Rb4Br2IClF4 (Amm2)

Rb4Br2IClF4 was built from Cs2BrClF2 (I4mm) by replacing 50% of the Cl by I in an ordered pattern, then replacing Cs by Rb.

How was it computed?
We optimised the atoms and lattice with plane-wave r2SCAN in our DFT code, keeping the symmetry. We then ran the hybrid HSE06 (our DFT code) on the result. For comparison we relaxed it with PBEsol (our DFT code).

Computing times, on virtual CPUs of a shared AMD EPYC server
Method | k-points | One run
r2SCAN (our DFT code) | 4×4×4 | 75 s on 1 CPU
PBEsol (our DFT code) | 4×4×4 | 50 s on 1 CPU
r2SCAN+SOC (our DFT code) | 4×4×4 | 91 s on 2 CPUs
DD-PBE0 (VASP) | 3×3×3 | not given
HSE06 (our DFT code) | 3×3×3 | 55 s on 2 CPUs
One run is the wall time to compute the 12-atom cell from scratch, at fixed geometry with those k-points, plus any analysis of its bands, orbitals and charges, which differs between methods. One run of DD-PBE0 (VASP) leaves out the run for its permittivity. Semilocal runs correct the energies, forces and stresses of HSE06 (our DFT code) for a coarse k-mesh, and a single run's time leaves them out.

Spin-orbit coupling is left out of the properties listed below, though the crystal holds I. The formation energy's elemental references include the Br2 molecule and the I2 molecule. The HSE06 k-mesh is coarse, which can put its gap about 0.05 eV off.

Where are the atoms?
The crystal is orthorhombic (Amm2). Its primitive cell in POSCAR format:
Rb4Br2IClF4
1.0
4.0497 4.0497 0
4.0366 -4.0366 0
-2.0248 -2.0248 -10.0126
F I Cl Br Rb
4 1 1 2 4
Direct
0.5074 0 0.0148
0.0261 0.5 0.0522
0.6458 0.5 0.2916
0.1396 0 0.2793
0.7684 0.5 0.5367
0.2773 0 0.5546
0.8958 0.5 0.7916
0.389 0 0.7779
0.0041 0 0.0082
0.5036 0.5 0.0073
0.6514 0 0.3029
0.1587 0.5 0.3174

What is known of its stability?
At 0 K, r2SCAN finds no imaginary vibration at the zone centre.

What does the calculation predict?
Property | r2SCAN | HSE06 | PBEsol
Band gap (eV) | 2.48 | 3.44 | 2.17
Formation energy (eV/atom) | −2.015 | n/a | −1.884
Volume per atom (Å³) | 27.28 | n/a | 26.71
Mean static permittivity | 7.6 | n/a | 8.6
Bulk modulus (GPa) | n/a | n/a | 19

In r2SCAN the gap is indirect; the valence edge is mainly I p and Br p; the conduction edge is mainly Br p and Cl p. The hybrid DD-PBE0 in the program VASP disagrees on the band gap, giving 5.28 eV. Local-orbital LDA in the program SIESTA disagrees on the volume per atom, giving 24.65 Å³.